Crystal record: LaSc7 (P-6m2)

This crystal was derived from Gd (P63/mmc) by replacing Gd by Sc, then replacing 12.5% of the Sc by La in an ordered pattern.

r2SCAN: meta-GGA DFT (our DFT code), gave the structure
PBEsol: plane-wave DFT (our DFT code), relaxed for itself
PET-OMat-S: machine-learned potential, relaxed for itself
LDA: plane-wave DFT (VASP), at the r2SCAN geometry

Computing times, on virtual CPUs of a shared Intel Xeon (Granite Rapids) server
Method | k-points | One run
r2SCAN (our DFT code) | 8×7×7 | 3.3 min on 1 CPU
PBEsol (our DFT code) | 8×7×7 | 98 s on 1 CPU
LDA (VASP) | 8×7×7 | not given
PET-OMat-S | n/a | under 1 s on 1 CPU
One run is the wall time to compute the 8-atom cell from scratch, at fixed geometry with those k-points, plus any analysis of its bands, orbitals and charges, which differs between methods.

The density of states is a broadened average over interpolated bands, and can be 20% or more from the value at the Fermi level itself.

Hexagonal, P-6m2 (No. 187), with a = 6.769 Å, c = 5.297 Å
La 1a (0, 0, 0)
Sc 3j (0.0029, 0.5014, 0), 3k (0.1702, 0.3403, 1/2), 1f (2/3, 1/3, 1/2)

Formation energy (eV/atom): r2SCAN gives 0.042, PBEsol gives 0.042, PET-OMat-S gives 0.044
Volume per atom (Å³): r2SCAN gives 26.28, PBEsol gives 24.85, PET-OMat-S gives 26.09
Bulk modulus (GPa): PBEsol gives 50, PET-OMat-S gives 47
Density of states within 0.4 eV of E_F (states/eV per atom): r2SCAN gives 1.58, PBEsol gives 1.65, LDA gives 1.74
Shear modulus (GPa): PBEsol gives 28, PET-OMat-S gives 23
Debye temperature from elasticity (K): PBEsol gives 306, PET-OMat-S gives 280

It has no band gap in r2SCAN, and the states at the Fermi level are mainly Sc d.

At 0 K, r2SCAN finds no imaginary vibration at the zone centre. In r2SCAN it is unstable against its elements.